Relaxed structures: TiCl2

In TiCl2, one Ti atom in 12 was replaced by Zr or Nb. All runs used one cell of 36 atoms, in which the atoms and the lattice relaxed.

TiCl2 (Fmm2), relaxed in r2SCAN+D3(BJ) (VASP):
{"group": "Fmm2", "cell": {"a": 3.25, "b": 12.573, "c": 5.61}, "sites": [["Cl", "8c", 0, 0.1258, 0.6665], ["Ti", "4a", 0, 0, 0.0002]]}

TiCl2 (Fmm2), relaxed in rev-vdW-DF2 (VASP):
{"group": "Fmm2", "cell": {"a": 3.25, "b": 12.569, "c": 5.611}, "sites": [["Cl", "8c", 0, 0.126, 0.6665], ["Ti", "4a", 0, 0, 0.0002]]}

Zr substituting for Ti in TiCl2 (Fmm2), 1 in 12, relaxed in r2SCAN+D3(BJ) (VASP):
{"group": "Imm2", "cell": {"a": 9.791, "b": 12.614, "c": 11.267}, "sites": [["Cl", "4d", 0, 0.1254, 0.3339], ["Cl", "4d", 0, 0.1292, 0.8271], ["Cl", "4d", 0, 0.3746, 0.0834], ["Cl", "4d", 0, 0.3747, 0.5835], ["Cl", "8e", 0.1661, 0.3748, 0.8341], ["Cl", "8e", 0.1662, 0.3746, 0.3328], ["Cl", "8e", 0.167, 0.1252, 0.5824], ["Cl", "8e", 0.1723, 0.1292, 0.0863], ["Ti", "2a", 0, 0, 0.4999], ["Ti", "2b", 0, 0.5, 0.25], ["Ti", "2b", 0, 0.5, 0.7505], ["Ti", "4c", 0.1655, 0.5, 0.4995], ["Ti", "4c", 0.1663, 0.5, 0.0003], ["Ti", "4c", 0.1668, 0, 0.2517], ["Ti", "4c", 0.168, 0, 0.7491], ["Zr", "2a", 0, 0, 0]]}

Zr substituting for Ti in TiCl2 (Fmm2), 1 in 12, relaxed in rev-vdW-DF2 (VASP):
{"group": "Imm2", "cell": {"a": 9.792, "b": 12.607, "c": 11.267}, "sites": [["Cl", "4d", 0, 0.1256, 0.3337], ["Cl", "4d", 0, 0.1295, 0.8269], ["Cl", "4d", 0, 0.3744, 0.0835], ["Cl", "4d", 0, 0.3745, 0.5835], ["Cl", "8e", 0.1661, 0.3746, 0.8342], ["Cl", "8e", 0.1663, 0.3744, 0.3329], ["Cl", "8e", 0.167, 0.1253, 0.5823], ["Cl", "8e", 0.1725, 0.1295, 0.0864], ["Ti", "2a", 0, 0, 0.4998], ["Ti", "2b", 0, 0.5, 0.2501], ["Ti", "2b", 0, 0.5, 0.7505], ["Ti", "4c", 0.1656, 0.5, 0.4997], ["Ti", "4c", 0.1663, 0.5, 0.0003], ["Ti", "4c", 0.167, 0, 0.2515], ["Ti", "4c", 0.1678, 0, 0.749], ["Zr", "2a", 0, 0, 0.9999]]}

Nb substituting for Ti in TiCl2 (Fmm2), 1 in 12, relaxed in r2SCAN+D3(BJ) (VASP):
{"group": "Imm2", "cell": {"a": 9.726, "b": 12.63, "c": 11.209}, "sites": [["Cl", "4d", 0, 0.126, 0.3333], ["Cl", "4d", 0, 0.1289, 0.8311], ["Cl", "4d", 0, 0.3742, 0.0835], ["Cl", "4d", 0, 0.3743, 0.5829], ["Cl", "8e", 0.1667, 0.3743, 0.8333], ["Cl", "8e", 0.1667, 0.1257, 0.5831], ["Cl", "8e", 0.1668, 0.3741, 0.3334], ["Cl", "8e", 0.1684, 0.1289, 0.0844], ["Nb", "2a", 0, 0, 0], ["Ti", "2a", 0, 0, 0.5002], ["Ti", "2b", 0, 0.5, 0.2503], ["Ti", "2b", 0, 0.5, 0.7498], ["Ti", "4c", 0.1658, 0, 0.7501], ["Ti", "4c", 0.1664, 0.5, 0.0002], ["Ti", "4c", 0.1666, 0, 0.2494], ["Ti", "4c", 0.1681, 0.5, 0.5006]]}

Nb substituting for Ti in TiCl2 (Fmm2), 1 in 12, relaxed in rev-vdW-DF2 (VASP):
{"group": "Imm2", "cell": {"a": 9.725, "b": 12.636, "c": 11.205}, "sites": [["Cl", "4d", 0, 0.1261, 0.3333], ["Cl", "4d", 0, 0.1291, 0.8313], ["Cl", "4d", 0, 0.3741, 0.0834], ["Cl", "4d", 0, 0.3743, 0.5829], ["Cl", "8e", 0.1667, 0.1258, 0.5833], ["Cl", "8e", 0.1668, 0.3742, 0.8332], ["Cl", "8e", 0.1668, 0.3739, 0.3333], ["Cl", "8e", 0.1684, 0.1291, 0.0843], ["Nb", "2a", 0, 0, 0], ["Ti", "2a", 0, 0, 0.5002], ["Ti", "2b", 0, 0.5, 0.2503], ["Ti", "2b", 0, 0.5, 0.7498], ["Ti", "4c", 0.1658, 0, 0.7505], ["Ti", "4c", 0.1664, 0, 0.2493], ["Ti", "4c", 0.1665, 0.5, 0.0002], ["Ti", "4c", 0.1681, 0.5, 0.5004]]}
